Relaxed structures: Bi2Sb2S3Te3

In Bi2Sb2S3Te3, every Bi atom was replaced by Sc, Ga, As or In. Each began in the structure of Bi2Sb2S3Te3, and the atoms and the lattice relaxed within its symmetry.

Bi2Sb2S3Te3 (R-3m), relaxed in LDA (VASP):
{"group": "R-3m", "cell": {"a": 4.116, "c": 56.187}, "sites": [["Bi", "6c", 0, 0, 0.3022], ["S", "3a", 0, 0, 0], ["S", "6c", 0, 0, 0.3891], ["Sb", "6c", 0, 0, 0.2027], ["Te", "3b", 0, 0, 0.5], ["Te", "6c", 0, 0, 0.0994]]}

Sc2Sb2S3Te3 (R-3m), relaxed in rVV10 (our DFT code):
{"group": "R-3m", "cell": {"a": 4.022, "c": 59.048}, "sites": [["S", "3a", 0, 0, 0], ["S", "6c", 0, 0, 0.3795], ["Sb", "6c", 0, 0, 0.2036], ["Sc", "6c", 0, 0, 0.3055], ["Te", "3b", 0, 0, 0.5], ["Te", "6c", 0, 0, 0.0983]]}

Sc2Sb2S3Te3 (R-3m), relaxed in HSE06+D3(BJ) (our DFT code):
{"group": "R-3m", "cell": {"a": 3.904, "c": 57.116}, "sites": [["S", "3a", 0, 0, 0], ["S", "6c", 0, 0, 0.3808], ["Sb", "6c", 0, 0, 0.2032], ["Sc", "6c", 0, 0, 0.3051], ["Te", "3b", 0, 0, 0.5], ["Te", "6c", 0, 0, 0.0985]]}

Ga2Sb2S3Te3 (R-3m), unstable to distortion according to a learned potential, relaxed in rVV10 (our DFT code):
{"group": "R-3m", "cell": {"a": 3.942, "c": 57.753}, "sites": [["Ga", "6c", 0, 0, 0.3052], ["S", "3a", 0, 0, 0], ["S", "6c", 0, 0, 0.3807], ["Sb", "6c", 0, 0, 0.2059], ["Te", "3b", 0, 0, 0.5], ["Te", "6c", 0, 0, 0.0946]]}

Ga2Sb2S3Te3 (R-3m), unstable to distortion according to a learned potential, relaxed in HSE06+D3(BJ) (our DFT code):
{"group": "R-3m", "cell": {"a": 3.779, "c": 56.532}, "sites": [["Ga", "6c", 0, 0, 0.3054], ["S", "3a", 0, 0, 0], ["S", "6c", 0, 0, 0.3802], ["Sb", "6c", 0, 0, 0.205], ["Te", "3b", 0, 0, 0.5], ["Te", "6c", 0, 0, 0.0954]]}

As2Sb2S3Te3 (R-3m), unstable to distortion according to a learned potential, relaxed in rVV10 (our DFT code):
{"group": "R-3m", "cell": {"a": 4.048, "c": 56.826}, "sites": [["As", "6c", 0, 0, 0.3055], ["S", "3a", 0, 0, 0], ["S", "6c", 0, 0, 0.3829], ["Sb", "6c", 0, 0, 0.2052], ["Te", "3b", 0, 0, 0.5], ["Te", "6c", 0, 0, 0.0955]]}

As2Sb2S3Te3 (R-3m), unstable to distortion according to a learned potential, relaxed in HSE06+D3(BJ) (our DFT code):
{"group": "R-3m", "cell": {"a": 3.882, "c": 55.019}, "sites": [["As", "6c", 0, 0, 0.3061], ["S", "3a", 0, 0, 0], ["S", "6c", 0, 0, 0.3826], ["Sb", "6c", 0, 0, 0.2051], ["Te", "3b", 0, 0, 0.5], ["Te", "6c", 0, 0, 0.0951]]}

In2Sb2S3Te3 (R-3m), relaxed in rVV10 (our DFT code):
{"group": "R-3m", "cell": {"a": 4.095, "c": 57.961}, "sites": [["In", "6c", 0, 0, 0.3034], ["S", "3a", 0, 0, 0], ["S", "6c", 0, 0, 0.3838], ["Sb", "6c", 0, 0, 0.2041], ["Te", "3b", 0, 0, 0.5], ["Te", "6c", 0, 0, 0.0977]]}

In2Sb2S3Te3 (R-3m), relaxed in LDA (VASP):
{"group": "R-3m", "cell": {"a": 3.963, "c": 56.01}, "sites": [["In", "6c", 0, 0, 0.3037], ["S", "3a", 0, 0, 0], ["S", "6c", 0, 0, 0.3842], ["Sb", "6c", 0, 0, 0.2043], ["Te", "3b", 0, 0, 0.5], ["Te", "6c", 0, 0, 0.0966]]}

In2Sb2S3Te3 (R-3m), relaxed in HSE06+D3(BJ) (our DFT code):
{"group": "R-3m", "cell": {"a": 3.945, "c": 56.612}, "sites": [["In", "6c", 0, 0, 0.3035], ["S", "3a", 0, 0, 0], ["S", "6c", 0, 0, 0.3835], ["Sb", "6c", 0, 0, 0.2033], ["Te", "3b", 0, 0, 0.5], ["Te", "6c", 0, 0, 0.0984]]}

In2Sb2S3Te3 (R-3m), held on the lattice of Bi2Sb2S3Te3, relaxed in r2SCAN+D3(BJ) (our DFT code):
{"group": "R-3m", "cell": {"a": 4.146, "c": 58.849}, "sites": [["In", "6c", 0, 0, 0.3043], ["S", "3a", 0, 0, 0], ["S", "6c", 0, 0, 0.3807], ["Sb", "6c", 0, 0, 0.2017], ["Te", "3b", 0, 0, 0.5], ["Te", "6c", 0, 0, 0.1018]]}

In2Sb2S3Te3 (R-3m), held on the lattice of Bi2Sb2S3Te3, relaxed in rVV10 (our DFT code):
{"group": "R-3m", "cell": {"a": 4.235, "c": 58.348}, "sites": [["In", "6c", 0, 0, 0.3034], ["S", "3a", 0, 0, 0], ["S", "6c", 0, 0, 0.3827], ["Sb", "6c", 0, 0, 0.2033], ["Te", "3b", 0, 0, 0.5], ["Te", "6c", 0, 0, 0.0994]]}

In2Sb2S3Te3 (R-3m), held on the lattice of Bi2Sb2S3Te3, relaxed in HSE06+D3(BJ) (our DFT code):
{"group": "R-3m", "cell": {"a": 4.085, "c": 56.846}, "sites": [["In", "6c", 0, 0, 0.3035], ["S", "3a", 0, 0, 0], ["S", "6c", 0, 0, 0.3821], ["Sb", "6c", 0, 0, 0.2024], ["Te", "3b", 0, 0, 0.5], ["Te", "6c", 0, 0, 0.1002]]}
